Relaxed structures: BiVSe4

Shear strain was applied to BiVSe4 between [11-20] and [0001]. The strain is the decrease of the right angle between them, in hundredths of a radian. Indices refer to the conventional cell of the ordered crystal (P-6m2). Only the atoms relaxed in the strained cells.

BiVSe4 (P-6m2), +1.5% shear strain between [11-20] and [0001], spin-polarized, relaxed in PBE+D3(BJ) (GPAW):
{"group": "C2", "cell": {"a": 3.503, "b": 6.067, "c": 12.962, "beta": 90.86}, "sites": [["Bi", "2a", 0, 0.3331, 0], ["Se", "4c", 0.0063, 0.3335, 0.6189], ["Se", "4c", 0.0089, 0.6665, 0.1585], ["V", "2b", 0, 0.6669, 0.5]]}

BiVSe4 (P-6m2), +3% shear strain between [11-20] and [0001], spin-polarized, relaxed in PBE+D3(BJ) (GPAW):
{"group": "C2", "cell": {"a": 3.503, "b": 6.067, "c": 12.963, "beta": 91.72}, "sites": [["Bi", "2a", 0, 0.3325, 0], ["Se", "4c", 0.0127, 0.3341, 0.6189], ["Se", "4c", 0.0177, 0.6659, 0.1586], ["V", "2b", 0, 0.6674, 0.5]]}

BiVSe4 (P-6m2), +4.5% shear strain between [11-20] and [0001], spin-polarized, relaxed in PBE+D3(BJ) (GPAW):
{"group": "C2", "cell": {"a": 3.504, "b": 6.067, "c": 12.965, "beta": 92.58}, "sites": [["Bi", "2a", 0, 0.3314, 0], ["Se", "4c", 0.0191, 0.3352, 0.6189], ["Se", "4c", 0.0266, 0.6648, 0.1587], ["V", "2b", 0, 0.6686, 0.5]]}
